Relaxed structures: Cu2InSn

In Cu2InSn, every In atom was replaced by Sb or Au. Each began in the structure of Cu2InSn, and the atoms and the lattice relaxed within its symmetry.

Cu2InSn (Cmmm), unstable to distortion according to a learned potential, relaxed in PBEsol (GPAW):
{"group": "Cmmm", "cell": {"a": 6.042, "b": 7.66, "c": 2.991}, "sites": [["Cu", "4e", 0.25, 0.25, 0], ["In", "2c", 0, 0.5, 0.5], ["Sn", "2d", 0, 0, 0.5]]}

Cu2SbSn (Cmmm), unstable to distortion according to a learned potential, relaxed in PBEsol (GPAW):
{"group": "Cmmm", "cell": {"a": 6.328, "b": 7.434, "c": 3.114}, "sites": [["Cu", "4e", 0.25, 0.25, 0], ["Sb", "2c", 0, 0.5, 0.5], ["Sn", "2d", 0, 0, 0.5]]}

Cu2AuSn (Cmmm), held on the lattice of Cu2InSn, relaxed in r2SCAN (VASP):
{"group": "Cmmm", "cell": {"a": 5.971, "b": 7.842, "c": 3.019}, "sites": [["Au", "2c", 0, 0.5, 0.5], ["Cu", "4e", 0.25, 0.25, 0], ["Sn", "2d", 0, 0, 0.5]]}

Cu2AuSn (Cmmm), held on the lattice of Cu2InSn, relaxed in PBEsol (GPAW):
{"group": "Cmmm", "cell": {"a": 6.042, "b": 7.66, "c": 2.991}, "sites": [["Au", "2c", 0, 0.5, 0.5], ["Cu", "4e", 0.25, 0.25, 0], ["Sn", "2d", 0, 0, 0.5]]}
